Relaxed structures: Nb2AsP

In Nb2AsP, one Nb atom in 12 (site 2 of 4) was replaced by Ti, Mo or Hf. All runs used one cell of 24 atoms, in which the atoms and the lattice relaxed.

Nb2AsP (P1), relaxed in r2SCAN (VASP):
24
Lattice="1.9116 3.3856 -6.5355 6.0552 -5.0792 -0.0107 -6.0543 -5.0782 0.0107" pbc="T T T"
P 2.817 -3.386 -6.261
P -3.238 -1.693 -6.251
P 2.817 0 -6.261
Nb -1.405 -3.386 -5.659
Nb 4.649 -1.693 -5.67
Nb -1.406 0 -5.659
Nb 1.437 -5.079 -4.931
Nb 1.437 -1.693 -4.931
Nb 1.436 1.692 -4.931
P -0.869 -5.078 -3.811
P 5.186 -3.386 -3.822
P -0.869 -1.693 -3.811
As 1.889 -6.772 -3
As 1.889 -3.386 -3
As 1.889 0 -3
Nb 3.806 -5.079 -2.515
Nb -2.249 -3.385 -2.504
Nb 3.805 -1.693 -2.515
Nb 0.473 -8.465 -1.601
Nb 0.473 -5.079 -1.601
Nb 0.472 -1.693 -1.601
As 4.146 -3.386 -0.557
As -1.909 -5.078 -0.547
As -1.909 -1.692 -0.547

Nb2AsP (P1), relaxed in PBEsol (VASP):
24
Lattice="1.901 3.3726 -6.5004 5.9657 -5.0598 -0.0271 -5.9647 -5.0586 0.027" pbc="T T T"
P 2.791 -3.373 -6.23
P -3.174 -1.686 -6.203
P 2.791 0 -6.23
Nb -1.366 -3.373 -5.617
Nb 4.599 -1.687 -5.644
Nb -1.366 0 -5.617
Nb 1.433 -5.06 -4.905
Nb 1.433 -1.687 -4.905
Nb 1.433 1.686 -4.905
P -0.845 -5.059 -3.784
P 5.12 -3.373 -3.811
P -0.845 -1.686 -3.784
As 1.864 -6.746 -2.989
As 1.864 -3.373 -2.989
As 1.864 0 -2.989
Nb 3.76 -5.059 -2.511
Nb -2.206 -3.372 -2.484
Nb 3.759 -1.687 -2.511
Nb 0.475 -8.432 -1.59
Nb 0.474 -5.06 -1.59
Nb 0.474 -1.687 -1.589
As 4.077 -3.373 -0.568
As -1.888 -5.059 -0.541
As -1.888 -1.686 -0.541

Ti substituting for Nb (site 2 of 4) in Nb2AsP (P1), 1 in 12, relaxed in r2SCAN (VASP):
24
Lattice="1.9033 3.3872 -6.5162 6.0526 -5.084 -0.0051 -6.0532 -5.0847 0.0012" pbc="T T T"
P 2.831 -3.395 -6.241
P -3.222 -1.694 -6.239
P 2.805 -0.002 -6.242
Nb -1.417 -3.396 -5.651
Nb 4.635 -1.693 -5.65
Ti -1.415 -0.001 -5.637
Nb 1.428 -5.086 -4.914
Nb 1.431 -1.706 -4.921
Nb 1.431 1.703 -4.92
P -0.869 -5.085 -3.804
P 5.174 -3.4 -3.811
P -0.872 -1.688 -3.806
As 1.884 -6.778 -2.992
As 1.887 -3.395 -2.991
As 1.884 0.001 -2.996
Nb 3.802 -5.089 -2.509
Nb -2.257 -3.391 -2.502
Nb 3.802 -1.692 -2.504
Nb 0.468 -8.473 -1.617
Nb 0.465 -5.088 -1.594
Nb 0.462 -1.692 -1.597
As 4.15 -3.39 -0.551
As -1.924 -5.072 -0.547
As -1.921 -1.71 -0.544

Ti substituting for Nb (site 2 of 4) in Nb2AsP (P1), 1 in 12, relaxed in PBEsol (VASP):
24
Lattice="1.8976 3.3753 -6.4974 5.9448 -5.0627 -0.0295 -5.9465 -5.0649 0.028" pbc="T T T"
P 2.807 -3.385 -6.225
P -3.14 -1.682 -6.198
P 2.776 0 -6.229
Nb -1.362 -3.381 -5.613
Nb 4.581 -1.684 -5.642
Ti -1.359 0 -5.601
Nb 1.429 -5.063 -4.899
Nb 1.431 -1.697 -4.906
Nb 1.431 1.699 -4.907
P -0.839 -5.064 -3.782
P 5.097 -3.39 -3.819
P -0.844 -1.676 -3.79
As 1.857 -6.75 -2.99
As 1.857 -3.379 -2.986
As 1.855 0.001 -2.995
Nb 3.751 -5.067 -2.51
Nb -2.198 -3.376 -2.486
Nb 3.753 -1.686 -2.51
Nb 0.469 -8.437 -1.606
Nb 0.468 -5.069 -1.587
Nb 0.466 -1.684 -1.59
As 4.068 -3.375 -0.569
As -1.899 -5.048 -0.536
As -1.899 -1.709 -0.535

Mo substituting for Nb (site 2 of 4) in Nb2AsP (P1), 1 in 12, relaxed in r2SCAN (VASP):
24
Lattice="1.9094 3.3821 -6.5277 6.0192 -5.0738 -0.0191 -6.0179 -5.0723 0.0196" pbc="T T T"
P 2.821 0.001 -6.254
P 2.818 -3.399 -6.249
P -3.201 -1.675 -6.226
Nb 4.638 -1.702 -5.66
Nb -1.378 -3.372 -5.647
Mo -1.395 0.002 -5.644
Nb 1.444 -5.071 -4.933
Nb 1.433 -1.693 -4.927
Nb 1.432 1.69 -4.93
P -0.854 -5.07 -3.8
P 5.154 -3.409 -3.841
P -0.86 -1.666 -3.821
As 1.872 -6.768 -3.001
As 1.873 -3.38 -2.994
As 1.886 0 -3.003
Nb 3.779 -5.079 -2.508
Nb -2.227 -3.372 -2.515
Nb 3.787 -1.694 -2.519
Nb 0.477 -8.464 -1.587
Nb 0.474 -5.074 -1.591
Nb 0.473 -1.684 -1.597
As 4.119 -3.386 -0.564
As -1.91 -5.048 -0.535
As -1.911 -1.71 -0.534

Mo substituting for Nb (site 2 of 4) in Nb2AsP (P1), 1 in 12, relaxed in PBEsol (VASP):
24
Lattice="1.8994 3.3613 -6.4937 5.9469 -5.0425 -0.0309 -5.9458 -5.0412 0.0313" pbc="T T T"
P 2.794 -3.377 -6.219
P -3.152 -1.666 -6.184
P 2.798 0.002 -6.223
Nb -1.347 -3.352 -5.608
Nb 4.598 -1.691 -5.633
Mo -1.364 0.002 -5.604
Nb 1.438 -5.04 -4.907
Nb 1.428 -1.681 -4.904
Nb 1.427 1.678 -4.905
P -0.835 -5.04 -3.777
P 5.1 -3.387 -3.826
P -0.841 -1.656 -3.795
As 1.849 -6.726 -2.99
As 1.851 -3.359 -2.983
As 1.865 0 -2.992
Nb 3.742 -5.048 -2.502
Nb -2.191 -3.352 -2.498
Nb 3.751 -1.684 -2.512
Nb 0.478 -8.411 -1.579
Nb 0.474 -5.043 -1.579
Nb 0.474 -1.673 -1.586
As 4.064 -3.365 -0.571
As -1.894 -5.017 -0.532
As -1.893 -1.7 -0.531

Hf substituting for Nb (site 2 of 4) in Nb2AsP (P1), 1 in 12, relaxed in r2SCAN (VASP):
24
Lattice="1.9076 3.4013 -6.5328 6.0807 -5.1056 -0.0011 -6.0812 -5.1061 -0.0031" pbc="T T T"
P 2.809 -3.38 -6.267
P -3.272 -1.729 -6.267
P 2.81 -0.004 -6.258
Nb -1.433 -3.418 -5.667
Nb 4.649 -1.693 -5.664
Hf -1.426 -0.002 -5.659
Nb 1.418 -5.109 -4.925
Nb 1.435 -1.706 -4.928
Nb 1.436 1.704 -4.925
P -0.883 -5.106 -3.816
P 5.209 -3.377 -3.79
P -0.871 -1.733 -3.788
As 1.898 -6.805 -2.999
As 1.9 -3.412 -3.008
As 1.889 0.002 -2.996
Nb 3.823 -5.103 -2.519
Nb -2.273 -3.412 -2.492
Nb 3.814 -1.7 -2.511
Nb 0.468 -8.504 -1.622
Nb 0.47 -5.104 -1.612
Nb 0.471 -1.71 -1.605
As -1.905 -5.135 -0.566
As 4.166 -3.403 -0.551
As -1.902 -1.677 -0.566

Hf substituting for Nb (site 2 of 4) in Nb2AsP (P1), 1 in 12, relaxed in PBEsol (VASP):
24
Lattice="1.895 3.3874 -6.4993 5.9941 -5.0841 -0.0144 -5.9927 -5.0825 0.0125" pbc="T T T"
P 2.78 -3.365 -6.238
P -3.214 -1.718 -6.225
P 2.781 -0.003 -6.227
Nb -1.396 -3.398 -5.624
Nb 4.596 -1.687 -5.639
Hf -1.387 0.001 -5.615
Nb 1.413 -5.088 -4.902
Nb 1.43 -1.698 -4.902
Nb 1.432 1.699 -4.901
P -0.863 -5.083 -3.791
P 5.145 -3.36 -3.779
P -0.849 -1.726 -3.762
As 1.877 -6.775 -2.987
As 1.878 -3.398 -2.999
As 1.863 0.003 -2.985
Nb 3.781 -5.079 -2.511
Nb -2.23 -3.397 -2.47
Nb 3.767 -1.692 -2.505
Nb 0.47 -8.465 -1.606
Nb 0.475 -5.081 -1.601
Nb 0.476 -1.705 -1.594
As -1.882 -5.113 -0.558
As 4.097 -3.387 -0.56
As -1.882 -1.669 -0.56
